Relaxed structures: HfMo2

One point defect at a time was put into HfMo2: Mo vacancy; C interstitial. The perfect cell has 24 atoms. Its lattice was held, and the atoms relaxed.

A neutral Mo vacancy in HfMo2 (Fd-3m), 24-atom cell, relaxed in PBEsol (VASP):
{"group": "R-3m", "cell": {"a": 10.594, "c": 12.975}, "sites": [["Hf", "6c", 0, 0, 0.3717], ["Hf", "18h", 0.0086, 0.5043, 0.3765], ["Mo", "9e", 0, 0.5, 0], ["Mo", "18g", 0, 0.2517, 0.5], ["Mo", "18h", 0.0806, 0.1613, 0.1574]]}

A neutral C interstitial in HfMo2 (Fd-3m), 24-atom cell, relaxed in PBEsol (VASP):
25
Lattice="-5.2971 0 -5.2971 0 7.4912 0 5.2971 0 -5.2971" pbc="T T T"
Mo 0 2.839 -9.142
Hf 0 5.837 -8.095
Mo -1.367 0.882 -7.964
Mo 1.367 0.882 -7.964
Hf -2.548 3.718 -7.89
Hf 2.548 3.718 -7.89
C 0 3.999 -7.187
Mo -2.661 6.533 -6.627
Mo 2.661 6.533 -6.627
Mo 0 2.298 -6.341
Mo -1.301 4.595 -5.325
Mo 1.301 4.595 -5.325
Mo -3.959 4.658 -5.311
Mo 3.959 4.658 -5.311
Hf -2.687 1.832 -5.24
Hf 2.687 1.832 -5.24
Hf 0 7.316 -5.233
Mo -2.629 6.513 -3.986
Mo 2.629 6.513 -3.986
Mo 0 2.77 -3.878
Mo -1.305 0.901 -2.613
Mo 1.305 0.901 -2.613
Hf 0 5.559 -2.646
Mo 0 2.806 -1.271
Hf 0 0.014 -0.045
